Relaxed structures: In2GaP2Sb

Films of In2GaP2Sb with (010) faces were cut to different thicknesses. Each has the bulk's composition, and bare surfaces. Indices refer to the conventional cell of the ordered crystal (Imm2). The in-plane lattice was held at the bulk's, and all atoms relaxed.

In2GaP2Sb (Imm2), relaxed in HSE06:
{"group": "Imm2", "cell": {"a": 4.232, "b": 12.571, "c": 5.993}, "sites": [["Ga", "2a", 0, 0, 0.967], ["In", "4d", 0, 0.3242, 0.0175], ["P", "4d", 0, 0.1615, 0.7603], ["Sb", "2b", 0, 0.5, 0.7273]]}

In2GaP2Sb (Imm2), relaxed in PBEsol:
{"group": "Imm2", "cell": {"a": 4.215, "b": 12.516, "c": 5.964}, "sites": [["Ga", "2a", 0, 0, 0.9666], ["In", "4d", 0, 0.324, 0.0178], ["P", "4d", 0, 0.1613, 0.7605], ["Sb", "2b", 0, 0.5, 0.7269]]}

In2GaP2Sb (Imm2), relaxed in r2SCAN+D3(BJ):
{"group": "Imm2", "cell": {"a": 4.213, "b": 12.513, "c": 5.966}, "sites": [["Ga", "2a", 0, 0, 0.9667], ["In", "4d", 0, 0.3242, 0.0176], ["P", "4d", 0, 0.161, 0.7608], ["Sb", "2b", 0, 0.5, 0.7265]]}

The (010) surface of In2GaP2Sb (Imm2), 6.3 Å film, relaxed in HSE06:
6
Lattice="4.2316 0 0 0 5.9927 0 0 0 17.4056" pbc="T T F"
P 2.116 4.383 6.495
In 0 5.704 6.882
Sb 0 1.85 8.703
Ga 2.116 3.447 8.703
In 0 5.704 10.524
P 2.116 4.383 10.911

The (010) surface of In2GaP2Sb (Imm2), 6.3 Å film, relaxed in PBEsol:
6
Lattice="4.2152 0 0 0 5.9641 0 0 0 17.4056" pbc="T T F"
P 2.108 4.343 6.491
In 0 5.672 6.898
Sb 0 1.857 8.703
Ga 2.108 3.459 8.703
In 0 5.672 10.507
P 2.108 4.343 10.914

The (010) surface of In2GaP2Sb (Imm2), 6.3 Å film, relaxed in r2SCAN:
6
Lattice="4.2332 0 0 0 5.995 0 0 0 17.4056" pbc="T T F"
P 2.117 4.378 6.497
In 0 5.706 6.878
Sb 0 1.857 8.703
Ga 2.117 3.454 8.703
In 0 5.706 10.528
P 2.117 4.378 10.909

The (010) surface of In2GaP2Sb (Imm2), 6.3 Å film, relaxed in r2SCAN+D3(BJ):
6
Lattice="4.2127 0 0 0 5.9664 0 0 0 17.4056" pbc="T T F"
P 2.106 4.35 6.493
In 0 5.683 6.874
Sb 0 1.848 8.703
Ga 2.106 3.444 8.703
In 0 5.683 10.531
P 2.106 4.35 10.913

The (010) surface of In2GaP2Sb (Imm2), 12.5 Å film, relaxed in HSE06:
12
Lattice="4.2316 0 0 0 5.9927 0 0 0 23.6641" pbc="T T F"
P 2.116 4.325 6.467
In 0 5.607 6.953
Ga 2.116 3.307 8.607
Sb 0 1.748 8.725
P 2.116 4.513 10.687
In 0 5.969 10.938
In 2.116 2.973 12.726
P 0 1.517 12.978
Sb 2.116 4.744 14.939
Ga 0 0.311 15.057
In 2.116 2.611 16.711
P 0 1.329 17.197

The (010) surface of In2GaP2Sb (Imm2), 12.5 Å film, relaxed in PBEsol:
12
Lattice="4.2152 0 0 0 5.9641 0 0 0 23.6641" pbc="T T F"
P 2.108 4.29 6.473
In 0 5.573 6.991
Ga 2.108 3.303 8.614
Sb 0 1.749 8.749
P 2.108 4.494 10.683
In 0 5.939 10.95
In 2.108 2.957 12.714
P 0 1.512 12.981
Sb 2.108 4.731 14.915
Ga 0 0.321 15.05
In 2.108 2.591 16.673
P 0 1.308 17.192

The (010) surface of In2GaP2Sb (Imm2), 12.5 Å film, relaxed in r2SCAN:
12
Lattice="4.2332 0 0 0 5.995 0 0 0 23.6641" pbc="T T F"
P 2.117 4.319 6.468
In 0 5.607 6.951
Ga 2.117 3.311 8.606
Sb 0 1.754 8.722
P 2.117 4.514 10.681
In 0 5.973 10.937
In 2.117 2.976 12.727
P 0 1.517 12.984
Sb 2.117 4.752 14.942
Ga 0 0.314 15.058
In 2.117 2.609 16.713
P 0 1.321 17.196

The (010) surface of In2GaP2Sb (Imm2), 12.5 Å film, relaxed in r2SCAN+D3(BJ):
12
Lattice="4.2127 0 0 0 5.9664 0 0 0 23.6641" pbc="T T F"
P 2.106 4.292 6.472
In 0 5.583 6.963
Ga 2.106 3.298 8.612
Sb 0 1.745 8.74
P 2.106 4.494 10.681
In 0 5.944 10.947
In 2.106 2.961 12.717
P 0 1.511 12.984
Sb 2.106 4.728 14.924
Ga 0 0.315 15.053
In 2.106 2.6 16.701
P 0 1.309 17.193

The (010) surface of In2GaP2Sb (Imm2), 18.8 Å film, relaxed in HSE06:
18
Lattice="4.2316 0 0 0 5.9927 0 0 0 29.9227" pbc="T T F"
P 2.116 4.293 6.458
In 0 5.577 6.934
Ga 2.116 3.28 8.602
Sb 0 1.72 8.702
P 2.116 4.481 10.684
In 0 5.938 10.907
In 2.116 2.953 12.741
P 0 1.499 12.937
Ga 0 0.254 14.961
Sb 2.116 4.686 14.961
P 0 1.499 16.986
In 2.116 2.953 17.182
In 0 5.938 19.016
P 2.116 4.481 19.239
Sb 0 1.72 21.221
Ga 2.116 3.28 21.321
In 0 5.577 22.988
P 2.116 4.293 23.465

The (010) surface of In2GaP2Sb (Imm2), 18.8 Å film, relaxed in PBEsol:
18
Lattice="4.2152 0 0 0 5.9641 0 0 0 29.9227" pbc="T T F"
P 2.108 4.256 6.479
In 0 5.541 6.985
Ga 2.108 3.276 8.626
Sb 0 1.721 8.736
P 2.108 4.46 10.697
In 0 5.909 10.929
In 2.108 2.939 12.747
P 0 1.493 12.95
Ga 0 0.257 14.961
Sb 2.108 4.667 14.961
P 0 1.493 16.973
In 2.108 2.939 17.176
In 0 5.909 18.994
P 2.108 4.46 19.225
Sb 0 1.721 21.186
Ga 2.108 3.276 21.297
In 0 5.541 22.937
P 2.108 4.256 23.443

The (010) surface of In2GaP2Sb (Imm2), 18.8 Å film, relaxed in r2SCAN:
18
Lattice="4.2332 0 0 0 5.995 0 0 0 29.9227" pbc="T T F"
P 2.117 4.286 6.459
In 0 5.576 6.933
Ga 2.117 3.283 8.601
Sb 0 1.726 8.699
P 2.117 4.481 10.678
In 0 5.941 10.906
In 2.117 2.956 12.741
P 0 1.498 12.942
Ga 0 0.258 14.961
Sb 2.117 4.695 14.961
P 0 1.498 16.981
In 2.117 2.956 17.182
In 0 5.941 19.016
P 2.117 4.481 19.245
Sb 0 1.726 21.223
Ga 2.117 3.283 21.322
In 0 5.576 22.989
P 2.117 4.286 23.464

The (010) surface of In2GaP2Sb (Imm2), 18.8 Å film, relaxed in r2SCAN+D3(BJ):
18
Lattice="4.2127 0 0 0 5.9664 0 0 0 29.9227" pbc="T T F"
P 2.106 4.259 6.478
In 0 5.552 6.959
Ga 2.106 3.27 8.622
Sb 0 1.716 8.73
P 2.106 4.46 10.694
In 0 5.912 10.928
In 2.106 2.943 12.749
P 0 1.493 12.952
Ga 0 0.257 14.961
Sb 2.106 4.672 14.961
P 0 1.493 16.97
In 2.106 2.943 17.174
In 0 5.912 18.995
P 2.106 4.46 19.229
Sb 0 1.716 21.193
Ga 2.106 3.27 21.301
In 0 5.552 22.964
P 2.106 4.259 23.445
